Relaxed structures: Si2GeO6

One point defect at a time was put into Si2GeO6: Si vacancy; Ge-on-Si antisite; O interstitial. The perfect cell has 36 atoms. Its lattice was held, and the atoms relaxed.

A neutral Ge-on-Si antisite in Si2GeO6 (C2), 36-atom cell, relaxed in PBE (Quantum ESPRESSO):
36
Lattice="-2.4716 -4.3445 5.5723 2.5267 4.3127 5.5723 -5.1245 8.7301 -0.0502" pbc="T T T"
O -1.158 3.12 2.329
O -3.649 7.54 2.496
O -4.307 5.026 3.035
O -1.814 0.468 3.105
Ge -1.156 1.987 3.672
Si -3.732 6.409 3.672
O 0.478 1.645 4.222
O -4.694 1.776 4.232
O -2.204 -2.65 4.267
O -2.253 6.075 4.273
O 0.382 6.905 4.878
O -4.687 6.957 4.881
O -2.075 2.684 5.006
Ge -3.719 11.012 5.526
Ge -1.177 -2.039 5.559
Ge -3.713 2.365 5.568
Ge -1.207 6.634 5.565
O -1.718 -0.481 6.171
O 0.754 3.795 6.18
O -4.307 3.888 6.2
O -1.759 8.17 6.207
O -6.277 5.539 6.841
O -3.724 9.851 6.842
O -3.701 1.176 6.859
O -1.185 5.456 6.872
Si -2.69 0.011 7.396
Si -0.206 4.268 7.421
Si -5.246 4.413 7.433
Si -2.71 8.711 7.423
O -1.106 3.04 8.004
O -3.617 7.515 8.052
O -1.782 0.571 8.639
O -4.298 5.033 8.613
Si -1.169 1.964 9.237
Si -3.673 6.399 9.242
O -4.567 6.96 10.497

A neutral O interstitial in Si2GeO6 (C2), 36-atom cell, relaxed in PBE (Quantum ESPRESSO):
37
Lattice="-2.4716 -4.3445 5.5723 2.5267 4.3127 5.5723 -5.1245 8.7301 -0.0502" pbc="T T T"
O -3.666 7.498 2.528
O -1.128 3.144 2.588
O -1.788 0.62 3.015
O -4.383 5.014 3.068
Si -1.205 1.977 3.718
Si -3.772 6.381 3.708
O -4.775 1.81 4.226
O -2.18 -2.717 4.261
O 0.282 1.655 4.322
O -2.284 6.046 4.318
O -2.146 2.499 4.945
O -4.713 6.938 4.928
O -2.183 11.207 4.985
Ge -1.207 -2.098 5.589
Ge -3.764 2.283 5.574
Ge 1.294 2.321 5.6
O 0.333 6.748 5.575
Ge -1.439 6.583 5.754
O 0.834 3.96 6.066
O -1.812 -0.578 6.215
O -4.292 3.82 6.241
O -2.031 8.153 6.237
O -6.313 5.452 6.834
O -3.777 1.091 6.867
O -3.835 9.944 6.923
O -1.382 5.336 6.99
Si -0.132 4.334 7.34
Si -2.736 -0.028 7.449
Si -5.262 4.358 7.444
Si -2.876 8.758 7.497
O -0.797 2.899 7.708
O -3.79 7.578 8.145
O -1.764 0.616 8.602
O -4.346 5.034 8.607
Si -1.007 1.984 9.023
Si -3.767 6.395 9.275
O -1.941 3.092 9.848
